Relaxed structures from a DFT study of Hf on B's site in BP (F-43m)

They can include metastable forms and reference structures, such as a clean host or a free molecule. Learned potentials proposed many of the starting structures, and made any amorphous part.

A periodic cell (B26HfP27, charge +1), relaxed in r2SCAN:
54
Lattice="-6.8043 0 6.8043 0 6.8043 6.8043 -6.8043 6.8043 0" pbc="T T T"
Hf -0.481 0.484 0.522
B -6.755 4.451 2.314
B -4.448 6.755 2.318
P -3.381 3.385 3.369
P -5.652 5.654 3.383
P -7.903 7.907 3.393
B -2.25 2.255 4.505
B -9.066 4.536 4.529
B -4.516 4.517 4.515
B -6.777 6.78 4.528
P -5.657 3.394 5.639
P -7.926 5.661 5.649
P -3.392 5.658 5.639
P -10.182 7.923 5.636
P -5.656 7.929 5.65
P -7.918 10.186 5.636
B -4.46 2.314 6.744
B -2.31 4.461 6.744
B -6.779 4.531 6.778
B -9.054 6.797 6.79
B -4.525 6.783 6.778
B -6.793 9.057 6.79
P -7.909 3.402 7.893
P -10.184 5.654 7.91
P -5.658 5.663 7.915
P -7.925 7.928 7.916
P -3.396 7.914 7.894
P -10.2 10.203 7.909
P -5.651 10.187 7.91
P -12.11 8.13 8.126
P -8.126 12.114 8.122
B -9.055 4.515 9.051
B -4.534 4.538 9.066
B -6.791 6.796 9.051
B -13.557 9.105 9.1
B -9.056 9.06 9.057
B -4.511 9.059 9.051
B -9.101 13.564 9.1
P -7.922 5.655 10.173
P -10.192 7.921 10.199
P -5.651 7.927 10.173
P -12.47 10.247 10.231
P -7.917 10.196 10.197
P -10.243 12.474 10.231
B -9.107 6.768 11.262
B -11.337 9.071 11.334
B -6.768 9.109 11.261
B -6.802 4.571 11.366
B -4.565 6.807 11.365
P -8.105 8.106 12.139
P -10.24 10.244 12.456
P -12.554 12.564 12.532
B -9.102 9.107 13.538
B -11.371 11.375 13.6

A periodic cell (B26HfP27, charge -1), relaxed in r2SCAN:
54
Lattice="-6.8043 0 6.8043 0 6.8043 6.8043 -6.8043 6.8043 0" pbc="T T T"
Hf -6.179 6.191 0.07
B -2.305 0.038 2.316
B -4.541 2.291 2.252
B -0.035 2.313 2.316
B -2.289 4.544 2.257
P -3.421 3.421 3.394
P -5.705 5.704 3.385
P -7.965 7.971 3.401
B -4.475 0.105 4.53
B -9.057 4.547 4.528
B -0.107 4.482 4.538
B -4.562 4.565 4.524
B -6.831 6.832 4.536
B -4.546 9.061 4.53
B -2.296 2.295 4.566
P -5.685 3.428 5.658
P -7.949 5.692 5.664
P -3.426 5.686 5.661
P -10.227 7.987 5.699
P -5.691 7.952 5.663
P -7.989 10.227 5.699
B -4.532 2.349 6.831
B -2.346 4.531 6.832
B -6.82 4.555 6.809
B -9.085 6.835 6.808
B -4.554 6.822 6.808
B -6.838 9.084 6.807
P -7.947 3.402 7.927
P -10.22 5.684 7.896
P -5.686 5.688 7.938
P -3.398 7.948 7.925
P -7.953 7.952 7.939
P -10.24 10.241 7.944
P -5.686 10.218 7.893
P -12.443 8.134 8.03
P -8.123 12.441 8.027
B -4.565 4.568 9.096
B -11.361 6.832 9.076
B -6.816 6.815 9.09
B -9.089 9.091 9.07
B -6.832 11.359 9.075
P -7.96 5.669 10.2
P -10.206 7.933 10.192
P -5.669 7.961 10.197
P -12.527 10.219 10.22
P -7.93 10.205 10.191
P -10.209 12.529 10.213
B -9.077 6.809 11.335
B -6.809 9.075 11.336
P -11.979 11.984 11.898
P -7.855 7.851 12.447
P -10.134 10.138 12.45
B -9.001 9.006 13.591
B -11.226 11.23 13.592

A periodic cell (B26HfP27, charge -1, atomic moments summing to 1.1 μB), relaxed in r2SCAN:
54
Lattice="-6.8043 0 6.8043 0 6.8043 6.8043 -6.8043 6.8043 0" pbc="T T T"
B -4.512 2.283 2.243
B -2.282 0.064 2.328
B -6.728 4.538 2.3
P -3.377 3.424 3.372
P -5.639 5.713 3.365
P -7.899 7.965 3.373
B -4.522 0.021 4.532
B -6.779 2.299 4.509
B -2.238 2.284 4.514
B -4.521 4.567 4.509
B -6.776 6.829 4.52
B -9.053 4.547 4.559
P -5.65 3.419 5.63
P -3.381 5.705 5.624
P -10.188 7.958 5.637
P -5.646 7.96 5.644
P -7.907 10.229 5.63
P -7.913 5.691 5.653
B -2.295 4.516 6.709
B -9.042 2.282 6.772
B -4.525 2.284 6.754
B -11.316 4.55 6.774
B -6.777 4.555 6.784
B -9.051 6.828 6.783
B -4.511 6.819 6.782
B -6.786 9.096 6.784
Hf -7.279 13.266 7.254
P -7.905 3.416 7.909
P -10.191 5.695 7.907
P -5.65 5.686 7.911
P -3.367 7.942 7.904
P -7.919 7.956 7.91
P -10.227 10.186 7.884
P -5.653 10.235 7.904
P -12.386 8.028 7.958
P -8.544 11.855 8.515
B -9.048 4.556 9.042
B -6.76 2.315 9.071
B -4.535 4.549 9.062
B -11.296 6.846 9.061
B -6.781 6.824 9.051
B -9.055 9.074 9.057
P -7.921 5.686 10.172
P -10.183 7.945 10.17
P -5.646 7.959 10.182
P -12.466 10.235 10.186
P -7.902 10.208 10.209
P -10.219 12.5 10.231
B -6.769 4.549 11.304
B -9.068 6.844 11.283
B -11.316 9.092 11.319
P -7.965 8.01 12.343
P -12.432 12.464 12.405
P -10.189 10.218 12.472

A periodic cell (B26HfP27, atomic moments summing to 0.4 μB), relaxed in r2SCAN:
54
Lattice="-6.8043 0 6.8043 0 6.8043 6.8043 -6.8043 6.8043 0" pbc="T T T"
Hf -6.22 6.231 0.496
B -2.343 0.045 2.319
B -0.045 2.348 2.318
P -3.42 3.421 3.367
P -5.704 5.703 3.385
P -7.96 7.961 3.386
B -4.484 0.044 4.46
B -2.291 2.29 4.529
B -0.042 4.49 4.463
B -4.552 4.555 4.505
B -6.829 6.831 4.525
P -5.683 3.419 5.639
P -7.946 5.682 5.648
P -3.416 5.683 5.64
P -5.681 7.948 5.648
P -10.214 7.959 5.646
P -7.957 10.218 5.647
B -4.497 2.342 6.77
B -2.338 4.499 6.77
B -6.811 4.551 6.79
B -9.08 6.828 6.779
B -4.549 6.813 6.79
B -6.828 9.079 6.78
P -7.951 3.414 7.909
P -10.204 5.698 7.881
P -5.678 5.68 7.917
P -7.946 7.947 7.913
P -3.411 7.952 7.909
P -10.211 10.212 7.919
P -5.699 10.205 7.881
P -12.327 8.265 8.112
P -8.249 12.33 8.107
B -9.097 4.546 9.047
B -4.546 9.098 9.045
B -4.551 4.551 9.069
B -6.811 6.812 9.055
B -11.304 6.85 9.103
B -9.07 9.07 9.068
B -6.85 11.307 9.105
P -7.95 5.676 10.169
P -10.163 7.93 10.224
P -5.675 7.952 10.169
P -12.502 10.212 10.198
P -7.929 10.164 10.223
P -10.208 12.5 10.197
B -11.341 9.069 11.33
B -9.066 11.34 11.331
B -9.031 6.8 11.362
B -6.798 9.033 11.362
P -12.256 12.256 12.078
P -10.157 10.158 12.449
P -7.825 7.824 12.531
B -11.287 11.288 13.528
B -9.019 9.02 13.59

A periodic cell (B26HfP27, charge +2, atomic moments summing to 0.7 μB), relaxed in r2SCAN:
54
Lattice="-6.8043 0 6.8043 0 6.8043 6.8043 -6.8043 6.8043 0" pbc="T T T"
Hf -0.429 0.435 0.569
P -3.383 3.386 3.364
P -5.66 5.661 3.375
P -7.902 7.907 3.392
B -2.253 2.256 4.493
B -4.522 4.521 4.495
B -6.779 6.783 4.52
B -4.57 0.009 4.561
P -5.66 3.408 5.631
P -7.926 5.663 5.649
P -3.409 5.659 5.629
P -10.176 7.924 5.633
P -5.659 7.929 5.649
P -7.92 10.18 5.634
B -4.46 2.321 6.71
B -2.319 4.462 6.708
B -6.78 4.535 6.773
B -9.053 6.798 6.783
B -4.53 6.784 6.772
B -6.794 9.057 6.783
P -7.903 3.404 7.897
P -10.177 5.654 7.907
P -5.662 5.667 7.916
P -7.924 7.927 7.914
P -3.4 7.909 7.897
P -10.202 10.207 7.938
P -5.652 10.182 7.907
P -12.074 8.201 8.148
P -8.193 12.086 8.134
B -9.053 4.515 9.05
B -6.794 6.798 9.049
B -4.513 9.058 9.049
B -4.543 4.548 9.07
B -11.261 6.76 9.094
B -13.555 9.117 9.098
B -9.05 9.055 9.056
B -6.763 11.264 9.09
B -9.111 13.563 9.096
P -7.922 5.656 10.173
P -10.19 7.93 10.206
P -5.653 7.927 10.173
P -7.923 10.194 10.205
P -12.466 10.255 10.25
P -10.249 12.471 10.249
B -9.105 6.764 11.263
B -11.332 9.073 11.337
B -6.768 9.103 11.265
B -9.068 11.335 11.335
B -6.807 4.576 11.367
P -8.083 8.078 12.171
P -10.227 10.232 12.468
P -12.542 12.552 12.546
B -9.084 9.087 13.546
B -11.359 11.364 13.601

A periodic cell (B26HfP27, atomic moments summing to 0.5 μB), relaxed in r2SCAN:
54
Lattice="-6.8043 0 6.8043 0 6.8043 6.8043 -6.8043 6.8043 0" pbc="T T T"
Hf -7.333 6.837 0.606
B -4.49 2.263 2.277
B -6.674 4.528 2.322
B -9.116 6.818 2.373
P -3.352 3.402 3.392
P -5.593 5.704 3.393
P -7.882 7.92 3.41
B -6.746 2.303 4.503
B -4.487 4.547 4.53
B -6.745 6.799 4.547
B -9.033 9.066 4.535
B -9.03 4.531 4.567
B -11.355 6.799 4.598
P -3.361 5.701 5.633
P -5.621 3.402 5.652
P -7.889 5.665 5.672
P -10.166 7.93 5.663
P -5.622 7.946 5.665
P -7.891 10.199 5.651
B -2.279 4.517 6.716
B -9.033 2.272 6.78
B -11.304 4.541 6.807
B -6.748 4.531 6.798
B -9.021 6.805 6.803
B -4.498 6.797 6.798
B -11.264 9.105 6.765
B -6.761 9.078 6.808
P -7.883 3.395 7.917
P -10.15 5.669 7.929
P -5.628 5.665 7.932
P -7.894 7.94 7.929
P -3.367 7.921 7.927
P -10.177 10.198 7.898
P -5.617 10.209 7.931
P -12.232 8.041 8.024
P -8.418 11.892 8.455
B -9.02 4.527 9.065
B -11.22 6.819 9.108
B -6.759 6.806 9.067
B -13.551 9.076 9.08
B -9.012 9.079 9.068
B -11.315 11.329 9.078
P -7.891 5.667 10.19
P -10.138 7.947 10.192
P -5.629 7.934 10.204
P -12.446 10.211 10.215
P -7.863 10.217 10.215
P -10.238 12.464 10.278
B -9.05 6.823 11.283
B -11.292 9.073 11.338
B -13.57 11.339 11.347
P -7.964 8.033 12.287
P -10.179 10.213 12.481
P -12.503 12.481 12.524

A periodic cell (B26HfP27, atomic moments summing to 0.5 μB), relaxed in r2SCAN:
54
Lattice="-6.8043 0 6.8043 0 6.8043 6.8043 -6.8043 6.8043 0" pbc="T T T"
Hf -0.567 0.147 0.563
B -6.697 4.492 2.288
P -3.376 3.37 3.344
P -5.613 5.673 3.349
P -7.906 7.888 3.363
B -4.507 4.519 4.484
B -6.766 6.772 4.5
B -9.053 9.039 4.487
P -5.641 3.37 5.606
P -7.911 5.642 5.624
P -3.386 5.668 5.586
P -10.187 7.907 5.617
P -5.648 7.918 5.622
P -7.917 10.174 5.608
B -4.477 2.275 6.726
B -6.771 4.499 6.748
B -2.314 4.481 6.674
B -4.519 6.772 6.748
B -9.045 6.779 6.758
B -6.785 9.053 6.763
P -7.904 3.362 7.866
P -10.173 5.64 7.885
P -5.652 5.64 7.881
P -7.916 7.915 7.883
P -3.391 7.892 7.877
P -10.2 10.182 7.851
P -5.641 10.182 7.889
P -12.233 8.02 7.998
P -8.365 11.922 8.339
B -9.042 4.494 9.018
B -4.532 4.506 9.031
B -6.783 6.779 9.019
B -4.51 9.039 9.032
B -13.569 9.054 9.046
B -9.035 9.063 9.018
B -11.237 6.789 9.071
B -9.146 13.582 9.133
P -7.914 5.638 10.141
P -10.162 7.924 10.15
P -5.652 7.908 10.154
P -12.464 10.192 10.176
P -7.881 10.195 10.164
P -10.264 12.441 10.233
B -9.081 6.787 11.23
B -6.769 9.084 11.249
B -6.793 4.519 11.31
B -11.317 9.046 11.295
B -9.05 11.313 11.319
B -11.384 13.581 11.36
P -8.009 8.026 12.201
P -10.211 10.197 12.431
P -12.548 12.482 12.497
B -9.067 9.057 13.524
B -11.34 11.331 13.568

A periodic cell (B26HfP27, charge -1), relaxed in r2SCAN:
54
Lattice="-6.8043 0 6.8043 0 6.8043 6.8043 -6.8043 6.8043 0" pbc="T T T"
B -2.327 0.045 2.335
B -6.712 4.547 2.297
P -3.391 3.409 3.367
P -5.637 5.703 3.353
P -7.92 7.936 3.359
B -6.776 2.298 4.493
B -2.25 2.264 4.508
B -9.063 4.533 4.546
B -4.532 4.571 4.5
B -6.783 6.813 4.507
P -5.652 3.416 5.618
P -7.92 5.676 5.642
P -3.39 5.7 5.602
P -10.198 7.942 5.631
P -5.66 7.949 5.632
P -7.929 10.214 5.618
B -4.516 2.287 6.736
B -2.314 4.53 6.675
B -6.783 4.541 6.771
B -9.058 6.811 6.772
B -4.526 6.807 6.76
B -6.799 9.09 6.772
Hf -7.357 13.356 7.34
P -7.922 3.4 7.889
P -10.195 5.675 7.897
P -5.659 5.678 7.896
P -7.928 7.944 7.896
P -3.388 7.928 7.901
P -12.351 8.011 7.946
P -10.223 10.192 7.864
P -5.659 10.218 7.904
P -8.538 11.837 8.521
B -6.783 2.281 9.041
B -9.06 4.536 9.033
B -4.548 4.529 9.046
B -6.794 6.811 9.04
B -9.055 9.072 9.038
B -4.524 9.071 9.039
B -11.283 6.832 9.058
P -7.933 5.673 10.164
P -10.182 7.944 10.155
P -5.657 7.945 10.169
P -12.479 10.208 10.17
P -7.904 10.206 10.196
P -10.252 12.469 10.235
B -6.789 4.529 11.299
B -9.078 6.841 11.269
B -4.559 6.807 11.348
B -11.327 9.075 11.305
P -7.959 8 12.318
P -12.487 12.459 12.436
P -10.202 10.206 12.453
B -9.06 9.075 13.558
B -11.328 11.335 13.569

A periodic cell (B26HfP27, charge -1), relaxed in r2SCAN:
54
Lattice="-6.8043 0 6.8043 0 6.8043 6.8043 -6.8043 6.8043 0" pbc="T T T"
B -4.483 6.739 2.343
B -6.866 9.078 2.342
P -3.39 3.39 3.398
P -5.67 5.656 3.387
P -7.945 7.913 3.39
B -9.06 4.529 4.533
B -4.537 4.534 4.54
B -6.801 6.79 4.535
B -9.056 9.038 4.537
B -6.804 11.323 4.548
B -2.25 6.789 4.554
B -4.523 9.068 4.582
P -5.662 3.389 5.648
P -10.195 7.913 5.64
P -7.926 5.657 5.666
P -3.392 5.657 5.661
P -5.667 7.924 5.673
P -7.934 10.189 5.655
B -4.474 2.282 6.706
B -6.787 4.516 6.805
B -2.256 4.521 6.773
B -9.063 6.798 6.799
B -4.526 6.791 6.804
B -6.798 9.063 6.803
Hf -13.123 7.208 7.329
P -7.926 3.383 7.935
P -10.2 5.666 7.933
P -5.659 5.661 7.93
P -7.924 7.929 7.929
P -3.391 7.926 7.93
P -10.164 10.222 7.902
P -5.663 10.198 7.93
P -8.008 12.398 7.972
P -11.833 8.567 8.57
B -9.058 4.532 9.07
B -6.794 6.792 9.075
B -9.04 9.069 9.078
B -4.525 9.063 9.069
B -11.331 11.342 9.077
B -6.806 11.315 9.078
B -9.091 13.582 9.086
P -7.93 5.656 10.205
P -5.657 7.93 10.2
P -12.48 10.217 10.244
P -7.912 10.198 10.195
P -10.202 12.471 10.192
P -10.16 7.929 10.252
B -6.807 9.079 11.323
B -11.315 13.575 11.315
P -7.952 7.964 12.417
P -12.432 12.429 12.396
P -10.19 10.204 12.485
B -9.071 9.072 13.598
B -11.326 11.324 13.596

A periodic cell (B63HfP64, atomic moments summing to 0.4 μB), relaxed in r2SCAN:
128
Lattice="-9.0723 0 9.0723 0 9.0723 9.0723 -9.0723 9.0723 0" pbc="T T T"
B -2.222 2.228 0.021
Hf -8.478 8.548 0.568
B -2.348 0.009 2.342
B -6.807 4.544 2.262
B -2.276 4.545 2.272
B -4.546 6.807 2.265
B -0.022 2.362 2.355
P -3.406 3.404 3.401
P -5.676 5.678 3.394
P -7.965 7.968 3.411
P -10.214 10.212 3.413
B -2.277 2.264 4.541
B -4.54 4.536 4.53
B -6.806 6.809 4.522
B -2.274 6.8 4.528
B -9.087 9.08 4.546
B -9.078 13.596 4.54
B -11.345 6.793 4.551
B -6.8 11.343 4.553
P -5.67 3.405 5.664
P -7.943 5.676 5.663
P -3.406 5.669 5.665
P -10.211 7.938 5.675
P -5.67 7.945 5.666
P -12.478 10.204 5.666
P -7.939 10.21 5.675
P -10.208 12.469 5.667
B -6.729 0.01 6.722
B -0.022 6.712 6.702
B -9.051 2.228 6.848
B -4.532 2.264 6.794
B -11.324 4.513 6.819
B -6.8 4.545 6.794
B -13.594 6.793 6.801
B -9.072 6.803 6.804
B -4.543 6.799 6.797
B -11.34 9.07 6.802
B -6.805 9.069 6.806
B -9.077 11.334 6.804
B -4.511 11.323 6.82
B -11.346 13.592 6.796
B -6.799 13.591 6.8
B -2.217 9.053 6.853
P -7.925 3.417 7.935
P -10.201 5.669 7.942
P -5.668 5.669 7.937
P -12.467 7.938 7.931
P -7.937 7.937 7.939
P -3.412 7.93 7.936
P -14.728 10.211 7.929
P -10.205 10.203 7.938
P -5.667 10.203 7.942
P -12.477 12.47 7.934
P -7.939 12.466 7.933
P -10.215 14.728 7.928
B -6.715 2.358 9.049
B -2.364 6.713 9.05
B -9.065 4.536 9.078
B -11.338 6.803 9.072
B -6.802 6.798 9.072
B -13.594 9.08 9.056
B -9.071 9.067 9.072
B -4.537 9.064 9.078
B -11.339 11.335 9.066
B -6.805 11.335 9.073
B -13.603 13.598 9.063
B -9.086 13.594 9.057
B -4.514 13.584 9.071
P -10.208 3.418 10.219
P -12.479 5.675 10.202
P -7.932 5.67 10.211
P -10.203 7.936 10.207
P -5.67 7.933 10.209
P -14.725 7.969 10.18
P -12.467 10.21 10.205
P -7.937 10.204 10.206
P -3.41 10.207 10.214
P -14.691 12.512 10.2
P -10.21 12.467 10.204
P -5.67 12.477 10.201
P -12.518 14.692 10.203
P -7.965 14.736 10.18
P -16.805 10.59 10.417
P -10.53 16.821 10.363
B -9.07 6.798 11.341
B -11.337 9.069 11.338
B -6.802 9.067 11.34
B -13.59 11.341 11.343
B -9.07 11.336 11.338
B -4.543 11.341 11.341
B -15.87 13.604 11.345
B -11.344 13.591 11.345
B -13.613 15.863 11.342
B -15.831 9.136 11.386
B -9.121 15.832 11.377
P -10.206 5.669 12.477
P -12.477 7.945 12.473
P -7.933 7.932 12.473
P -14.704 10.223 12.511
P -10.201 10.203 12.476
P -5.67 10.205 12.474
P -17.016 12.513 12.524
P -12.461 12.462 12.494
P -7.943 12.478 12.471
P -14.737 14.735 12.478
P -10.213 14.711 12.507
P -12.511 17.005 12.516
B -13.582 9.074 13.633
B -9.065 9.063 13.605
B -11.323 11.324 13.631
B -6.803 11.343 13.599
B -13.601 13.598 13.615
B -9.073 13.586 13.627
B -15.873 15.863 13.604
B -13.608 18.141 13.607
P -10.208 7.93 14.731
P -7.929 10.208 14.733
P -17.015 14.69 14.696
P -14.699 17.007 14.706
P -12.436 10.186 14.779
P -10.183 12.445 14.775
P -14.721 12.462 14.756
P -12.463 14.724 14.754
P -16.85 16.814 16.678
P -12.439 12.445 17.032
P -14.706 14.709 17.004
P -10.097 10.117 17.12
B -15.834 15.83 18.095

A periodic cell (B63HfP64, charge +1), relaxed in r2SCAN:
128
Lattice="-9.0723 0 9.0723 0 9.0723 9.0723 -9.0723 9.0723 0" pbc="T T T"
B -4.559 4.56 0.001
B -6.843 6.844 0.021
Hf -0.518 0.522 0.524
B -4.527 2.267 2.267
B -6.798 4.528 2.271
B -2.266 4.527 2.267
B -4.527 6.799 2.271
B -9.048 6.713 2.351
B -6.71 9.047 2.353
P -3.397 3.397 3.398
P -5.665 5.665 3.401
P -7.931 7.93 3.418
P -10.186 10.184 3.415
B -6.798 2.273 4.527
B -2.267 2.268 4.528
B -9.067 4.539 4.536
B -4.532 4.534 4.532
B -6.797 6.798 4.542
B -2.272 6.799 4.527
B -9.06 9.061 4.549
B -4.537 9.067 4.537
B -4.561 0.002 4.561
B -0.001 4.561 4.56
B -11.346 6.801 4.554
B -6.801 11.348 4.553
P -5.665 3.401 5.666
P -7.938 5.671 5.671
P -3.401 5.665 5.666
P -10.209 7.936 5.679
P -5.671 7.937 5.671
P -12.472 10.202 5.67
P -7.936 10.208 5.679
P -10.203 12.472 5.669
B -9.046 2.356 6.709
B -2.354 9.046 6.709
B -6.842 0.022 6.843
B -4.527 2.273 6.798
B -6.797 4.544 6.797
B -2.271 4.528 6.798
B -11.346 4.553 6.801
B -13.63 6.82 6.821
B -9.069 6.807 6.805
B -4.542 6.798 6.797
B -0.021 6.844 6.843
B -11.341 9.075 6.809
B -6.805 9.071 6.806
B -9.074 11.342 6.809
B -4.553 11.348 6.802
B -6.82 13.63 6.821
P -7.93 3.418 7.931
P -10.208 5.679 7.936
P -5.67 5.671 7.939
P -12.477 7.942 7.944
P -7.939 7.939 7.939
P -3.418 7.929 7.932
P -14.728 10.214 7.936
P -10.207 10.207 7.941
P -5.678 10.208 7.937
P -12.473 12.474 7.939
P -7.943 12.477 7.944
P -10.215 14.729 7.936
B -6.709 2.354 9.048
B -2.35 6.713 9.049
B -4.537 4.539 9.068
B -9.059 4.55 9.06
B -11.34 6.808 9.075
B -6.805 6.807 9.07
B -13.605 9.079 9.079
B -9.073 9.074 9.073
B -4.549 9.061 9.061
B -11.341 11.342 9.074
B -6.808 11.341 9.075
B -9.079 13.607 9.079
P -10.184 3.414 10.185
P -12.472 5.668 10.204
P -7.935 5.679 10.209
P -14.728 7.934 10.214
P -10.207 7.941 10.208
P -5.678 7.936 10.21
P -12.472 10.21 10.21
P -7.941 10.207 10.208
P -3.413 10.184 10.187
P -14.703 12.522 10.207
P -10.21 12.473 10.21
P -5.668 12.472 10.204
P -12.52 14.705 10.207
P -7.934 14.729 10.215
P -16.653 10.401 10.402
P -10.397 16.661 10.399
B -6.801 4.553 11.346
B -9.074 6.809 11.341
B -4.553 6.801 11.346
B -11.341 9.075 11.341
B -6.808 9.075 11.341
B -13.603 11.348 11.345
B -9.074 11.342 11.341
B -11.346 13.605 11.345
B -18.093 11.379 11.38
B -11.381 18.092 11.382
P -10.203 5.668 12.472
P -12.473 7.938 12.473
P -7.943 7.942 12.478
P -14.703 10.209 12.521
P -10.21 10.21 12.472
P -5.668 10.202 12.473
P -17 12.513 12.513
P -12.481 12.482 12.481
P -7.938 12.474 12.473
P -10.207 14.705 12.521
P -14.756 14.755 12.496
P -12.513 16.999 12.514
B -6.82 6.82 13.63
B -9.079 9.079 13.605
B -11.346 11.348 13.602
B -13.617 13.618 13.618
P -10.214 7.934 14.728
P -12.522 10.209 14.703
P -7.934 10.214 14.728
P -10.207 12.523 14.702
P -14.756 12.495 14.757
P -17.029 14.774 14.776
P -12.495 14.755 14.757
P -14.775 17.028 14.776
P -10.402 10.403 16.648
P -12.511 12.511 17.002
P -14.775 14.774 17.03
P -17.1 17.099 17.1
B -11.377 11.377 18.094

A periodic cell (B63HfP64, charge -1), relaxed in r2SCAN:
128
Lattice="-9.0723 0 9.0723 0 9.0723 9.0723 -9.0723 9.0723 0" pbc="T T T"
B -2.225 2.225 0.008
B -6.704 6.705 0.041
Hf -8.495 8.496 0.055
B -2.331 0.008 2.324
B -0.008 2.33 2.323
B -6.803 4.53 2.273
P -3.403 3.403 3.403
P -5.671 5.671 3.4
P -7.952 7.953 3.394
P -10.212 10.211 3.407
B -6.801 2.264 4.537
B -4.537 4.538 4.539
B -0.007 4.52 4.526
B -11.338 6.801 4.538
B -6.81 6.811 4.526
B -2.264 6.801 4.537
B -13.592 9.078 4.527
B -9.079 9.079 4.537
B -11.342 11.343 4.545
B -6.799 11.339 4.538
P -5.668 3.401 5.674
P -7.939 5.672 5.666
P -3.401 5.668 5.674
P -10.207 7.938 5.671
P -5.672 7.939 5.666
P -12.474 10.208 5.674
P -7.937 10.207 5.671
P -10.209 12.474 5.673
B -6.727 0.078 6.763
B -9.064 2.262 6.812
B -11.329 4.524 6.812
B -6.804 4.542 6.803
B -0.078 6.728 6.761
B -13.591 6.807 6.801
B -9.072 6.805 6.805
B -4.542 6.804 6.803
B -11.338 9.075 6.807
B -6.804 9.072 6.805
B -2.262 9.064 6.811
B -13.602 11.345 6.816
B -9.075 11.339 6.806
B -4.523 11.329 6.811
B -11.346 13.602 6.816
B -6.806 13.593 6.801
P -7.929 3.412 7.943
P -10.203 5.669 7.942
P -5.669 5.669 7.941
P -12.466 7.939 7.941
P -7.937 7.937 7.941
P -3.412 7.929 7.942
P -10.206 10.206 7.941
P -5.668 10.203 7.942
P -12.474 12.473 7.948
P -7.939 12.467 7.94
P -14.736 10.228 7.961
P -10.229 14.736 7.961
B -6.747 2.352 9.092
B -13.566 4.495 9.071
B -9.067 4.54 9.078
B -11.337 6.806 9.076
B -6.803 6.804 9.077
B -2.349 6.75 9.093
B -13.598 9.082 9.075
B -9.071 9.072 9.075
B -4.539 9.068 9.078
B -11.339 11.339 9.078
B -6.806 11.338 9.075
B -13.607 13.609 9.079
B -9.08 13.6 9.075
P -10.203 3.405 10.212
P -12.472 5.666 10.204
P -7.936 5.672 10.214
P -14.73 7.943 10.201
P -10.205 7.936 10.21
P -5.672 7.936 10.214
P -12.466 10.206 10.214
P -7.936 10.205 10.211
P -3.405 10.203 10.213
P -14.711 12.512 10.214
P -10.206 12.466 10.214
P -5.666 12.472 10.204
P -12.51 14.713 10.214
P -7.943 14.731 10.201
P -16.92 10.42 10.316
P -10.418 16.923 10.316
B -11.343 4.541 11.339
B -13.601 6.804 11.345
B -9.073 6.806 11.345
B -15.865 9.1 11.35
B -11.335 9.072 11.347
B -6.805 9.073 11.345
B -13.599 11.347 11.345
B -9.072 11.335 11.347
B -4.541 11.343 11.34
B -11.345 13.6 11.345
B -15.872 13.617 11.353
B -13.616 15.874 11.353
B -9.1 15.867 11.351
P -10.205 5.665 12.475
P -12.467 7.933 12.477
P -7.938 7.937 12.477
P -14.724 10.203 12.484
P -10.2 10.2 12.486
P -5.665 10.204 12.476
P -17.01 12.495 12.501
P -12.467 12.467 12.489
P -7.934 12.467 12.477
P -14.746 14.746 12.49
P -10.204 14.724 12.485
P -12.496 17.011 12.502
B -6.809 6.811 13.611
B -13.598 9.071 13.613
B -9.066 9.067 13.622
B -11.332 11.333 13.621
B -13.605 13.606 13.618
B -9.07 13.598 13.614
P -10.214 7.928 14.747
P -7.928 10.212 14.749
P -14.734 12.464 14.749
P -17.038 14.705 14.714
P -12.463 14.735 14.749
P -14.705 17.038 14.715
P -12.465 10.192 14.751
P -10.192 12.464 14.752
P -16.488 16.488 16.445
P -10.153 10.151 17.018
P -12.437 12.437 17.022
P -14.688 14.688 17.008

A periodic cell (B26HfP27, charge +1), relaxed in r2SCAN:
54
Lattice="-6.8043 0 6.8043 0 6.8043 6.8043 -6.8043 6.8043 0" pbc="T T T"
Hf -6.322 6.313 0.526
B -2.356 0.05 2.317
B -0.055 2.353 2.317
B -2.299 4.551 2.253
P -3.429 3.42 3.375
P -5.71 5.699 3.394
P -7.962 7.953 3.389
B -2.292 2.287 4.519
B -0.042 4.498 4.459
B -4.56 4.55 4.511
B -6.834 6.827 4.529
B -4.547 9.073 4.534
B -2.242 6.803 4.567
P -5.697 3.421 5.641
P -3.431 5.684 5.641
P -10.222 7.951 5.644
P -7.957 10.214 5.645
P -7.956 5.679 5.653
P -5.688 7.946 5.653
B -4.498 2.345 6.748
B -2.345 4.495 6.749
B -6.82 4.552 6.793
B -9.086 6.827 6.779
B -4.557 6.813 6.793
B -2.246 9.041 6.805
B -6.834 9.077 6.78
P -7.963 3.425 7.915
P -10.215 5.696 7.895
P -5.687 5.681 7.919
P -7.956 7.947 7.919
P -3.433 7.954 7.916
P -10.214 10.211 7.91
P -5.705 10.205 7.898
P -12.289 8.301 8.127
P -8.299 12.286 8.127
B -4.553 4.55 9.058
B -11.316 6.848 9.104
B -6.821 6.813 9.054
B -9.08 9.072 9.069
B -4.561 9.093 9.058
B -6.861 11.302 9.107
P -7.962 5.684 10.177
P -10.174 7.939 10.236
P -5.695 7.953 10.18
P -12.497 10.219 10.197
P -7.951 10.163 10.239
P -10.221 12.493 10.199
B -4.503 6.842 11.263
B -9.081 11.342 11.339
B -6.817 9.033 11.376
P -12.309 12.304 12.139
P -7.869 7.845 12.549
P -10.179 10.17 12.462
B -11.317 11.307 13.545
